Relaxed structures: YScSn2

In YScSn2, a fraction x of the Sc atoms was replaced by Zr. Every composition used one cell of 8 atoms with 2 of these sites, and the atoms and the lattice relaxed.

YScSn2 (Pm), relaxed in r2SCAN (our DFT code):
{"group": "Pm", "cell": {"a": 4.384, "b": 4.22, "c": 5.984, "beta": 111.46}, "sites": [["Sc", "1b", 0.8677, 0.5, 0.7355], ["Sn", "1a", 0.4035, 0, 0.8081], ["Sn", "1b", 0.5961, 0.5, 0.1913], ["Y", "1a", 0.1327, 0, 0.2652]]}

YScSn2 (Pm), relaxed in PBEsol (our DFT code):
{"group": "Pm", "cell": {"a": 4.344, "b": 4.169, "c": 5.916, "beta": 111.52}, "sites": [["Sc", "1b", 0.8677, 0.5, 0.7353], ["Sn", "1a", 0.4038, 0, 0.8083], ["Sn", "1b", 0.5959, 0.5, 0.1913], ["Y", "1a", 0.1325, 0, 0.265]]}

YScSn2 (Pm), relaxed in vdW-DF-cx (VASP):
{"group": "Pm", "cell": {"a": 4.352, "b": 4.182, "c": 5.933, "beta": 111.5}, "sites": [["Sc", "1b", 0.868, 0.5, 0.7359], ["Sn", "1a", 0.4031, 0, 0.8067], ["Sn", "1b", 0.5968, 0.5, 0.1933], ["Y", "1a", 0.1321, 0, 0.2641]]}

YScSn2 (Pm), relaxed in r2SCAN+SOC (our DFT code):
{"group": "Pm", "cell": {"a": 4.383, "b": 4.218, "c": 5.983, "beta": 111.47}, "sites": [["Sc", "1b", 0.8678, 0.5, 0.7355], ["Sn", "1a", 0.4036, 0, 0.8079], ["Sn", "1b", 0.5961, 0.5, 0.1915], ["Y", "1a", 0.1326, 0, 0.2651]]}

YScSn2 (Pm), relaxed in HSE06 (our DFT code):
{"group": "Pm", "cell": {"a": 4.398, "b": 4.185, "c": 5.977, "beta": 111.57}, "sites": [["Sc", "1a", 0.8672, 0, 0.7346], ["Sn", "1a", 0.5961, 0, 0.1909], ["Sn", "1b", 0.4037, 0.5, 0.8088], ["Y", "1b", 0.133, 0.5, 0.2657]]}

YScSn2 (Pm), relaxed in HSE03 (our DFT code):
{"group": "Pm", "cell": {"a": 4.4, "b": 4.192, "c": 5.981, "beta": 111.56}, "sites": [["Sc", "1a", 0.8673, 0, 0.7347], ["Sn", "1a", 0.5961, 0, 0.191], ["Sn", "1b", 0.4037, 0.5, 0.8087], ["Y", "1b", 0.1329, 0.5, 0.2656]]}

Y2ZrScSn4 (Cm), relaxed in PBEsol (our DFT code):
{"group": "Cm", "cell": {"a": 8.496, "b": 8.426, "c": 5.894, "beta": 111.19}, "sites": [["Sc", "2a", 0.1925, 0.5, 0.2672], ["Sn", "2a", 0.3269, 0.5, 0.8132], ["Sn", "2a", 0.3271, 0, 0.8061], ["Sn", "4b", 0.4236, 0.2486, 0.1926], ["Y", "4b", 0.0575, 0.2482, 0.732], ["Zr", "2a", 0.1911, 0, 0.2642]]}

Y2ZrScSn4 (Cm), relaxed in vdW-DF-cx (VASP):
{"group": "Cm", "cell": {"a": 8.51, "b": 8.454, "c": 5.912, "beta": 111.17}, "sites": [["Sc", "2a", 0.1923, 0.5, 0.2665], ["Sn", "2a", 0.3262, 0.5, 0.811], ["Sn", "2a", 0.3269, 0, 0.8044], ["Sn", "4b", 0.424, 0.2486, 0.1943], ["Y", "4b", 0.0578, 0.2481, 0.733], ["Zr", "2a", 0.191, 0, 0.2635]]}

Y2ZrScSn4 (Cm), relaxed in r2SCAN+SOC (our DFT code):
{"group": "Cm", "cell": {"a": 8.594, "b": 8.511, "c": 5.96, "beta": 111.2}, "sites": [["Sc", "2a", 0.1923, 0.5, 0.2662], ["Sn", "2a", 0.3268, 0.5, 0.8125], ["Sn", "2a", 0.3268, 0, 0.8048], ["Sn", "4b", 0.4239, 0.2486, 0.1937], ["Y", "4b", 0.0576, 0.2482, 0.7327], ["Zr", "2a", 0.1911, 0, 0.2637]]}

Y2ZrScSn4 (Cm), relaxed in MS-B86bl (VASP):
{"group": "Cm", "cell": {"a": 8.575, "b": 8.507, "c": 5.959, "beta": 111.0}, "sites": [["Sc", "2a", 0.1908, 0.5, 0.2705], ["Sn", "2a", 0.3283, 0, 0.8051], ["Sn", "2a", 0.3287, 0.5, 0.8172], ["Sn", "4b", 0.4223, 0.2493, 0.1916], ["Y", "4b", 0.0581, 0.2478, 0.7299], ["Zr", "2a", 0.1914, 0, 0.2642]]}

Y2ZrScSn4 (Cm), relaxed in HSE06 (our DFT code):
{"group": "Cm", "cell": {"a": 8.574, "b": 8.483, "c": 5.949, "beta": 111.22}, "sites": [["Sc", "2a", 0.1927, 0.5, 0.267], ["Sn", "2a", 0.3265, 0, 0.8047], ["Sn", "2a", 0.3277, 0.5, 0.8142], ["Sn", "4b", 0.4236, 0.2482, 0.193], ["Y", "4b", 0.0574, 0.2485, 0.7319], ["Zr", "2a", 0.1911, 0, 0.2644]]}

Y2ZrScSn4 (Cm), relaxed in HSE03 (our DFT code):
{"group": "Cm", "cell": {"a": 8.582, "b": 8.494, "c": 5.952, "beta": 111.23}, "sites": [["Sc", "2a", 0.1928, 0.5, 0.267], ["Sn", "2a", 0.3265, 0, 0.8045], ["Sn", "2a", 0.3276, 0.5, 0.814], ["Sn", "4b", 0.4236, 0.2481, 0.1931], ["Y", "4b", 0.0575, 0.2485, 0.7322], ["Zr", "2a", 0.191, 0, 0.264]]}

YZrSn2 (Pm), relaxed in r2SCAN (our DFT code):
{"group": "Pm", "cell": {"a": 4.256, "b": 4.263, "c": 5.936, "beta": 110.98}, "sites": [["Sn", "1a", 0.5978, 0, 0.1956], ["Sn", "1b", 0.4043, 0.5, 0.8083], ["Y", "1a", 0.8669, 0, 0.7333], ["Zr", "1b", 0.1311, 0.5, 0.2628]]}

YZrSn2 (Pm), relaxed in PBEsol (our DFT code):
{"group": "Pm", "cell": {"a": 4.197, "b": 4.224, "c": 5.872, "beta": 110.93}, "sites": [["Sn", "1a", 0.597, 0, 0.1941], ["Sn", "1b", 0.4048, 0.5, 0.8096], ["Y", "1a", 0.866, 0, 0.7318], ["Zr", "1b", 0.1321, 0.5, 0.2646]]}

YZrSn2 (Pm), relaxed in vdW-DF-cx (VASP):
{"group": "Pm", "cell": {"a": 4.204, "b": 4.24, "c": 5.887, "beta": 110.9}, "sites": [["Sn", "1a", 0.5979, 0, 0.1958], ["Sn", "1b", 0.4039, 0.5, 0.8076], ["Y", "1a", 0.8665, 0, 0.7328], ["Zr", "1b", 0.1318, 0.5, 0.2638]]}

YZrSn2 (started in Pm), relaxed in r2SCAN+SOC (our DFT code):
{"group": "Amm2", "cell": {"a": 4.265, "b": 4.252, "c": 11.084}, "sites": [["Sn", "2a", 0, 0, 0.5978], ["Sn", "2b", 0.5, 0, 0.404], ["Y", "2a", 0, 0, 0.8666], ["Zr", "2b", 0.5, 0, 0.1313]]}

YZrSn2 (Pm), relaxed in HSE06 (our DFT code):
{"group": "Pm", "cell": {"a": 4.228, "b": 4.256, "c": 5.916, "beta": 110.93}, "sites": [["Sn", "1a", 0.4054, 0, 0.8106], ["Sn", "1b", 0.5969, 0.5, 0.194], ["Y", "1b", 0.8654, 0.5, 0.7307], ["Zr", "1a", 0.1322, 0, 0.2647]]}

YZrSn2 (Pm), relaxed in HSE03 (our DFT code):
{"group": "Pm", "cell": {"a": 4.235, "b": 4.259, "c": 5.922, "beta": 110.94}, "sites": [["Sn", "1a", 0.4054, 0, 0.8105], ["Sn", "1b", 0.5969, 0.5, 0.194], ["Y", "1b", 0.8655, 0.5, 0.7309], ["Zr", "1a", 0.1322, 0, 0.2646]]}
